Cubic Mo6IrRh from first principles

Mo6IrRh was built from Mo6RuRh (Pm-3; itself made from Mo6RuIr by substitution) by replacing Ru by Ir.

The geometry is from PBE (Quantum ESPRESSO, 45 Ry cutoff) under symmetry constraints. Values from the machine-learned potential MACE-MPA-0 follow a separate relaxation.

Computing times, on virtual CPUs of a shared server
Method | k-points | One run
PBE (Quantum ESPRESSO) | 8×8×8 | 1.7 min on 8 CPUs
MACE-MPA-0 | n/a | under 1 s on 1 CPU
One run is the wall time to compute the 8-atom cell from scratch, at fixed geometry with those k-points, plus any analysis of its bands, orbitals and charges, which differs between methods.

The density of states is a broadened average over interpolated bands, and can be 20% or more from the value at the Fermi level itself.

The crystal is cubic (Pm-3). Its primitive cell in extended XYZ format, in Å:
8
Lattice="4.9801 0 0 0 4.9801 0 0 0 4.9801" pbc="T T T"
Mo 0 2.49 3.735
Mo 2.49 1.246 0
Mo 3.735 0 2.49
Mo 0 2.49 1.246
Mo 2.49 3.735 0
Mo 1.246 0 2.49
Ir 0 0 0
Rh 2.49 2.49 2.49

Property | PBE | MACE-MPA-0
Formation energy (eV/atom) | −0.051 | −0.073
Volume per atom (Å³) | 15.44 | 15.33
Bulk modulus (GPa) | n/a | 268
Density of states at E_F (states/eV per atom) | 1.28 | n/a

It has no band gap in PBE, and the states at the Fermi level are mainly Mo d.

At 0 K, MACE-MPA-0 finds no imaginary vibration in a supercell of 64 atoms.